Relaxed structures: CdZnO2

The amount of Mn in strained CdZnO2 was varied, by putting it in place of one Zn atom in cells of 36 and 16 atoms. In each cell the atoms and the lattice normal to the strained plane relaxed.

Mn substituting for Zn in CdZnO2 (Cm), under +3% of biaxial strain in the (10-10) plane (on the ordered crystal's own axes), 11.1% Mn, spin-polarized, relaxed in PBE:
36
Lattice="5.2796 -5.9157 1.0774 5.2796 5.9157 -1.0774 0 5.7273 7.494" pbc="T T T"
O 3.525 2.315 -0.034
O 7.034 2.315 -0.034
Zn 5.28 2.955 0.905
O 5.28 4.939 0.871
O 5.28 -3.612 1.023
O 3.526 -0.977 1.921
O 7.033 -0.977 1.921
Zn 3.508 -2.96 1.973
Zn 7.051 -2.96 1.973
Cd 1.768 -0.002 2.829
Cd 5.28 -0.001 2.834
Cd 8.791 -0.002 2.829
O 1.761 2.255 2.819
O 5.28 2.253 2.835
O 8.798 2.255 2.819
Zn 3.513 2.899 3.74
Zn 7.046 2.899 3.74
O 3.521 4.883 3.712
O 7.038 4.883 3.712
Cd 5.28 5.868 4.598
O 5.28 8.116 4.598
Zn 5.28 -3.016 4.821
O 5.28 -1.028 4.793
Cd 3.515 -0.071 5.693
Cd 7.044 -0.071 5.693
O 3.515 2.202 5.693
O 7.045 2.202 5.693
O 5.28 4.773 6.544
Zn 1.741 2.837 6.614
Mn 5.28 2.804 6.59
Zn 8.819 2.837 6.614
O 1.765 4.821 6.575
O 8.794 4.821 6.575
Cd 3.529 5.793 7.465
Cd 7.03 5.793 7.465
Cd 5.28 -0.147 8.562

Mn substituting for Zn in CdZnO2 (Cm), under +3% of biaxial strain in the (10-10) plane (on the ordered crystal's own axes), 25% Mn, spin-polarized, relaxed in PBE:
16
Lattice="-3.5198 0.1245 -5.7292 -3.5198 -0.1245 5.7292 -3.5198 5.8531 1.7857" pbc="T T T"
Cd -5.266 0.12 -2.889
O -5.264 2.387 -2.895
O -7.04 4.96 -2.024
Cd -3.52 0.073 -0.012
O -7.04 2.31 -0.039
O -3.52 2.33 -0.024
Zn -8.795 2.963 0.893
Zn -5.284 2.963 0.893
O -8.79 4.947 0.856
O -5.289 4.947 0.856
Cd -5.293 -0.004 2.84
O -5.295 2.262 2.834
Mn -3.52 2.86 3.735
O -7.04 4.895 3.734
Zn -7.04 2.909 3.775
Cd -3.52 -0.074 5.696
